Relaxed structures: Ge3Si

Shear strain was applied to Ge3Si between [11-20] and [1-100]. The strain is the decrease of the right angle between them, in hundredths of a radian. Indices refer to the conventional cell of the ordered crystal (R-3m). On the cubic axes of the simpler crystal in which Si and Ge aren't told apart, [11-20] is of the type <110> and [1-100] is of the type <211>. Only the atoms relaxed in the strained cells.

Ge3Si (R-3m), +1.5% shear strain between [11-20] and [1-100], relaxed in PBE (VASP):
{"group": "P-1", "cell": {"a": 3.988, "b": 4.015, "c": 13.297, "alpha": 81.39, "beta": 81.41, "gamma": 60.65}, "sites": [["Ge", "2i", 0.2199, 0.2188, 0.3404], ["Ge", "2i", 0.2831, 0.2848, 0.1502], ["Ge", "2i", 0.4683, 0.4673, 0.5949], ["Si", "2i", 0.0303, 0.0305, 0.9098]]}

Ge3Si (R-3m), +3% shear strain between [11-20] and [1-100], relaxed in PBE (VASP):
{"group": "P-1", "cell": {"a": 3.962, "b": 4.015, "c": 13.294, "alpha": 81.47, "beta": 81.51, "gamma": 61.29}, "sites": [["Ge", "2i", 0.2197, 0.2178, 0.3404], ["Ge", "2i", 0.2831, 0.2863, 0.1502], ["Ge", "2i", 0.4683, 0.4661, 0.5949], ["Si", "2i", 0.0304, 0.0309, 0.9098]]}

Ge3Si (R-3m), +4.5% shear strain between [11-20] and [1-100], relaxed in PBE (VASP):
{"group": "P-1", "cell": {"a": 3.937, "b": 4.015, "c": 13.292, "alpha": 81.54, "beta": 81.6, "gamma": 61.95}, "sites": [["Ge", "2i", 0.2195, 0.2168, 0.3404], ["Ge", "2i", 0.2833, 0.2877, 0.1501], ["Ge", "2i", 0.4681, 0.4646, 0.5949], ["Si", "2i", 0.0306, 0.0315, 0.9098]]}
